Computed properties of Sr2ZrRuO6 (C2/m)

The starting structure is that of SrRuO3 (Imma), with 1/2 of the Ru replaced by Zr in one ordered arrangement.

How was it computed?
The geometry is from PBE (VASP, 520 eV cutoff) under symmetry constraints. Values from the machine-learned potential SevenNet-0 follow a separate relaxation.

Computing times, on virtual CPUs of a shared server
Method | k-points | One run
PBE (VASP) | 7×7×7 | 3.6 min on 16 CPUs
SevenNet-0 | n/a | under 1 s on 1 CPU
One run is the wall time to compute the 10-atom cell from scratch, at fixed geometry with those k-points, plus any analysis of its bands, orbitals and charges, which differs between methods.

The density of states is a broadened average over interpolated bands, and can be 20% or more from the value at the Fermi level itself. PBE often misses the gap of magnetic compounds like this one. The spins were started parallel, and another order may lie lower.

What does the calculation predict?
Property | PBE | SevenNet-0
Formation energy (eV/atom) | −2.571 | −2.534
Spin moment per atom (μB) | 0.20 | n/a
Volume per atom (Å³) | 13.29 | 13.47
Bulk modulus (GPa) | n/a | 154
Density of states at E_F (states/eV per atom) | 0.27 | n/a

It has no band gap in PBE, and the states at the Fermi level are mainly Ru d.

What is known of its stability?
At 0 K, SevenNet-0 finds it unstable, with imaginary vibration in a supercell of 80 atoms (down to 58i cm⁻¹).

Where are the atoms?
The crystal is monoclinic (C2/m). Its primitive cell in extended XYZ format, in Å:
10
Lattice="-2.8661 -2.8594 -4.0347 -2.8661 2.8594 -4.0347 5.7595 0 0" pbc="T T T"
O 1.486 1.402 -4.278
O 2.558 0 -2.063
O -1.459 1.402 -3.791
O 1.486 -1.402 -4.278
O -2.53 0 -6.006
O -1.459 -1.402 -3.791
Sr -0.019 0 -2.008
Sr 0.047 0 -6.062
Zr 2.88 0 0
Ru -2.866 0 -4.035